Relaxed structures: ZrMo2VS8

In ZrMo2VS8, one S atom in 16 (next to 2 Mo and 1 V) was replaced by Cl, As or Te. All runs used one cell of 24 atoms, in which the atoms and the lattice relaxed.

ZrMo2VS8 (Pmm2), relaxed in r2SCAN+D3(BJ):
{"group": "Pmm2", "cell": {"a": 3.255, "b": 12.111, "c": 5.696}, "sites": [["Mo", "1c", 0.5, 0, 0.8332], ["Mo", "1d", 0.5, 0.5, 0.1627], ["S", "2g", 0, 0.1221, 0.6588], ["S", "2g", 0, 0.3732, 0.3191], ["S", "2h", 0.5, 0.1205, 0.1712], ["S", "2h", 0.5, 0.3647, 0.8474], ["V", "1a", 0, 0, 0.3289], ["Zr", "1b", 0, 0.5, 0.6823]]}

ZrMo2VS8 (Pmm2), relaxed in rVV10:
{"group": "Pmm2", "cell": {"a": 3.3, "b": 12.14, "c": 5.777}, "sites": [["Mo", "1a", 0, 0, 0.833], ["Mo", "1b", 0, 0.5, 0.1649], ["S", "2g", 0, 0.1218, 0.1713], ["S", "2g", 0, 0.3639, 0.8468], ["S", "2h", 0.5, 0.1237, 0.6591], ["S", "2h", 0.5, 0.3714, 0.3189], ["V", "1c", 0.5, 0, 0.3301], ["Zr", "1d", 0.5, 0.5, 0.6795]]}

ZrMo2VS8 (Pmm2), relaxed in r2SCAN+rVV10+SOC:
{"group": "Pmm2", "cell": {"a": 3.259, "b": 12.181, "c": 5.704}, "sites": [["Mo", "1c", 0.5, 0, 0.8331], ["Mo", "1d", 0.5, 0.5, 0.1622], ["S", "2g", 0, 0.1216, 0.6589], ["S", "2g", 0, 0.3739, 0.3193], ["S", "2h", 0.5, 0.12, 0.1711], ["S", "2h", 0.5, 0.3652, 0.8474], ["V", "1a", 0, 0, 0.3289], ["Zr", "1b", 0, 0.5, 0.6825]]}

Cl substituting for S (next to 2 Mo and 1 V) in ZrMo2VS8 (Pmm2), 1 in 16, relaxed in r2SCAN+D3(BJ):
24
Lattice="-6.5114 0 0 3.2557 -0.0024 5.6935 0 12.1496 -0.0051" pbc="T T T"
S -4.88 4.44 0.867
S -1.631 4.44 0.867
S -4.885 7.721 0.87
S -1.626 7.721 0.87
Mo -4.868 12.142 0.938
Mo -1.643 12.142 0.938
Zr -3.256 6.084 1.802
Zr 0 6.078 1.802
S -3.256 1.459 1.94
Cl 0 1.563 1.938
S -3.256 10.644 1.913
S 0 10.704 1.95
V -3.256 12.109 3.801
V 0 12.133 3.837
S -3.256 4.546 3.872
S 0 4.545 3.871
S -3.256 7.616 3.874
S 0 7.614 3.871
S -1.634 1.434 4.715
S 1.634 1.434 4.715
S -1.61 10.666 4.73
S 1.61 10.666 4.73
Mo -1.628 6.082 4.77
Mo 1.628 6.082 4.77

Cl substituting for S (next to 2 Mo and 1 V) in ZrMo2VS8 (Pmm2), 1 in 16, relaxed in rVV10:
24
Lattice="-6.6001 0 0 3.3001 -0.0026 5.7715 0 12.2148 -0.0055" pbc="T T T"
S -4.946 4.459 0.882
S -1.654 4.459 0.882
S -4.952 7.765 0.884
S -1.648 7.765 0.884
Mo -4.933 12.208 0.947
Mo -1.667 12.208 0.947
Zr -3.3 6.115 1.845
Zr 0 6.108 1.844
S -3.3 10.686 1.937
S -3.3 1.483 1.964
Cl 0 1.591 1.965
S 0 10.751 1.973
S -3.3 4.55 3.926
S 0 4.55 3.926
S -3.3 7.674 3.928
S 0 7.673 3.926
V -3.3 12.173 3.851
V 0 12.2 3.888
S -1.655 1.457 4.779
S 1.655 1.457 4.779
Mo -1.65 6.113 4.819
Mo 1.65 6.113 4.819
S -1.632 10.709 4.793
S 1.632 10.709 4.793

Cl substituting for S (next to 2 Mo and 1 V) in ZrMo2VS8 (Pmm2), 1 in 16, relaxed in r2SCAN+rVV10+SOC:
24
Lattice="-6.5195 0 0 3.2598 -0.0026 5.7002 0 12.2212 -0.0054" pbc="T T T"
S -4.886 4.474 0.868
S -1.633 4.474 0.868
S -4.891 7.758 0.871
S -1.628 7.758 0.871
Mo -4.874 12.214 0.938
Mo -1.646 12.214 0.938
Zr -3.26 6.119 1.807
Zr 0 6.113 1.806
S -3.26 1.462 1.941
Cl 0 1.566 1.94
S -3.26 10.713 1.914
S 0 10.774 1.951
V -3.26 12.181 3.805
V 0 12.205 3.841
S -3.26 4.579 3.877
S 0 4.579 3.876
S -3.26 7.654 3.878
S 0 7.652 3.876
S -1.636 1.437 4.721
S 1.636 1.437 4.721
S -1.613 10.735 4.736
S 1.613 10.735 4.736
Mo -1.63 6.117 4.774
Mo 1.63 6.117 4.774

As substituting for S (next to 2 Mo and 1 V) in ZrMo2VS8 (Pmm2), 1 in 16, relaxed in r2SCAN+D3(BJ):
24
Lattice="-6.551 0 0 3.2755 0.0095 5.7398 0 11.8922 0.0205" pbc="T T T"
Mo -4.865 0.01 0.907
Mo -1.686 0.01 0.907
S -4.92 4.315 0.906
S -1.631 4.315 0.906
S -4.908 7.551 0.893
S -1.643 7.551 0.893
S -3.276 1.48 1.947
As 0 1.583 1.926
Zr -3.276 5.928 1.87
Zr 0 5.961 1.869
S -3.276 10.415 1.978
S 0 10.521 1.97
S -3.276 4.399 3.935
S 0 4.407 3.937
S -3.276 7.464 3.937
S 0 7.469 3.946
V -3.276 11.893 3.856
V 0 11.897 3.918
S -1.633 1.468 4.734
S 1.633 1.468 4.734
Mo -1.639 5.929 4.819
Mo 1.639 5.929 4.819
S -1.652 10.429 4.757
S 1.652 10.429 4.757

As substituting for S (next to 2 Mo and 1 V) in ZrMo2VS8 (Pmm2), 1 in 16, relaxed in rVV10:
24
Lattice="-6.6388 0 0 3.3194 0.0097 5.8144 0 11.9992 0.0211" pbc="T T T"
Mo -4.935 0.005 0.92
Mo -1.704 0.005 0.92
S -4.988 4.357 0.93
S -1.651 4.357 0.93
S -4.973 7.626 0.917
S -1.665 7.626 0.917
As 0 1.647 1.931
Zr -3.319 5.984 1.913
Zr 0 6.025 1.912
S -3.319 1.499 1.959
S -3.319 10.49 1.999
S 0 10.597 1.988
V -3.319 11.99 3.884
V 0 11.99 3.949
S -3.319 4.43 3.99
S 0 4.44 3.998
S -3.319 7.547 3.994
S 0 7.552 4.007
S -1.653 1.475 4.783
S 1.653 1.475 4.783
S -1.672 10.508 4.816
S 1.672 10.508 4.816
Mo -1.663 5.986 4.885
Mo 1.663 5.986 4.885

As substituting for S (next to 2 Mo and 1 V) in ZrMo2VS8 (Pmm2), 1 in 16, relaxed in r2SCAN+rVV10+SOC:
24
Lattice="-6.5612 0 0 3.2806 0.0045 5.7463 0 11.9718 0.0101" pbc="T T T"
Mo -4.874 0.01 0.912
Mo -1.688 0.01 0.912
S -4.927 4.35 0.899
S -1.634 4.35 0.899
S -4.917 7.594 0.888
S -1.645 7.594 0.888
As 0 1.588 1.932
Zr -3.281 5.967 1.862
Zr 0 5.997 1.861
S -3.281 1.482 1.951
S -3.281 10.491 1.972
S 0 10.593 1.963
S -3.281 4.435 3.93
S 0 4.441 3.933
S -3.281 7.501 3.934
S 0 7.506 3.942
V -3.281 11.97 3.852
V 0 11.973 3.913
S -1.635 1.466 4.743
S 1.635 1.466 4.743
Mo -1.642 5.965 4.82
Mo 1.642 5.965 4.82
S -1.654 10.502 4.755
S 1.654 10.502 4.755

Te substituting for S (next to 2 Mo and 1 V) in ZrMo2VS8 (Pmm2), 1 in 16, relaxed in r2SCAN+D3(BJ):
24
Lattice="-6.5495 0 0 3.2747 -0.0048 5.7404 0 12.3061 -0.0098" pbc="T T T"
S -4.913 4.584 0.867
S -1.636 4.584 0.867
S -4.912 7.828 0.872
S -1.637 7.828 0.872
Mo -4.868 12.209 0.915
Mo -1.682 12.209 0.915
Zr -3.275 6.201 1.839
Zr 0 6.218 1.835
Te 0 1.766 1.948
S -3.275 1.388 1.951
S -3.275 10.729 1.961
S 0 10.837 1.952
V -3.275 12.205 3.841
S -3.275 4.657 3.896
S 0 4.679 3.92
S -3.275 7.74 3.904
S 0 7.731 3.925
V 0 12.202 3.898
S -1.647 10.744 4.741
S 1.647 10.744 4.741
S -1.637 1.372 4.754
S 1.637 1.372 4.754
Mo -1.658 6.201 4.791
Mo 1.658 6.201 4.791

Te substituting for S (next to 2 Mo and 1 V) in ZrMo2VS8 (Pmm2), 1 in 16, relaxed in rVV10:
24
Lattice="-6.6401 0 0 3.3201 -0.0027 5.8176 0 12.3659 -0.0055" pbc="T T T"
S -4.981 4.598 0.886
S -1.659 4.598 0.886
S -4.978 7.875 0.889
S -1.662 7.875 0.889
Mo -4.934 12.267 0.932
Mo -1.706 12.267 0.932
Zr -3.32 6.229 1.875
Zr 0 6.255 1.871
S -3.32 1.411 1.977
Te 0 1.806 1.969
S -3.32 10.764 1.991
S 0 10.878 1.982
V -3.32 12.265 3.889
V 0 12.259 3.949
S -3.32 4.662 3.953
S 0 4.685 3.97
S -3.32 7.793 3.961
S 0 7.789 3.976
S -1.659 1.391 4.815
S 1.659 1.391 4.815
S -1.669 10.782 4.81
S 1.669 10.782 4.81
Mo -1.674 6.232 4.853
Mo 1.674 6.232 4.853

Te substituting for S (next to 2 Mo and 1 V) in ZrMo2VS8 (Pmm2), 1 in 16, relaxed in r2SCAN+rVV10+SOC:
24
Lattice="-6.5607 0 0 3.2803 -0.0059 5.7457 0 12.389 -0.0122" pbc="T T T"
S -4.921 4.622 0.866
S -1.64 4.622 0.866
S -4.921 7.876 0.871
S -1.64 7.876 0.871
Mo -4.877 12.291 0.915
Mo -1.684 12.291 0.915
Zr -3.28 6.244 1.832
Zr 0 6.258 1.829
Te 0 1.77 1.95
S -3.28 1.387 1.955
S -3.28 10.807 1.96
S 0 10.916 1.952
V -3.28 12.285 3.843
S -3.28 4.7 3.896
S 0 4.72 3.918
S -3.28 7.782 3.905
S 0 7.774 3.923
V 0 12.282 3.9
S -1.649 10.821 4.745
S 1.649 10.821 4.745
S -1.64 1.37 4.76
S 1.64 1.37 4.76
Mo -1.659 6.244 4.799
Mo 1.659 6.244 4.799
